Hexagonal AgCu2Ga from first principles

This crystal was modelled from AgCu2Al (P-6m2; itself made from Al by substitution) by replacing Al by Ga.

Method
r2SCAN: meta-GGA DFT (VASP), gave the structure
PBEsol: plane-wave DFT (VASP), relaxed for itself

Computing times, on virtual CPUs of a shared AMD EPYC server
Method | k-points | One run
r2SCAN (VASP) | 14×14×4 | 4.2 min on 1 CPU
PBEsol (VASP) | 14×14×4 | 50 s on 1 CPU
mBEEF (VASP) | 14×14×4 | 3 min on 2 CPUs
RPA@r2SCAN (VASP) | n/a | 41 min on 16 CPUs
One run is the wall time to compute the 4-atom cell from scratch, at fixed geometry with those k-points, plus any analysis of its bands, orbitals and charges, which differs between methods. The RPA's time for a cell covers about twenty starts of its program, on the primitive cell and several k-meshes, which count as one run.

The thermal expansion is from quasi-harmonic theory to first order, for the perfect crystal. Against 74 measured crystals, r2SCAN's mean coefficient was typically 10% off, and one time in ten 30% or more. PBEsol's was no worse, at 9% and 21%. The phonons were computed in supercells, with k-meshes of their own and a smearing of 0.3 eV. The learned potential's expansion is only a rough guide: typically 10% off PBEsol's, and at times a third or more. A metal's electrons add a small part, which the learned potential leaves out. Against 8 measured crystals, r2SCAN and PBEsol were typically about a fifth too low across the c axis, and a tenth off along it. The c axis is each cell's own axis of highest symmetry.

Structure
{"space_group": "P-6m2 (No. 187)", "abc_angstrom": [2.767, 2.767, 8.452], "angles": [90, 90, 120], "sites": [["Ga", "1e", 0.6667, 0.3333, 0], ["Cu", "2g", 0, 0, 0.2361], ["Ag", "1f", 0.6667, 0.3333, 0.5]]}

Properties
Property | Method and value
Formation energy (eV/atom) | r2SCAN gives 0.039, PBEsol gives 0.009
Volume per atom (Å³) | r2SCAN gives 14.01, PBEsol gives 13.74
Mean linear thermal expansion coefficient at 300 K (10⁻⁶/K) | r2SCAN gives 19.8, PBEsol gives 18.2
Thermal expansion coefficient across the c axis at 300 K (10⁻⁶/K) | r2SCAN gives 20.0, PBEsol gives 17.6

It has no band gap in r2SCAN.

Stability
At 0 K, r2SCAN finds no imaginary vibration at the zone centre. In r2SCAN it is unstable against its elements. The RPA's numerical error is about 5 meV per atom in a crystal with a clear gap and 15 in one without, or at times three times that, so it doesn't resolve smaller differences. In RPA@r2SCAN (VASP), at the r2SCAN geometry, this crystal's formation energy from the elements is 0.010 eV/atom.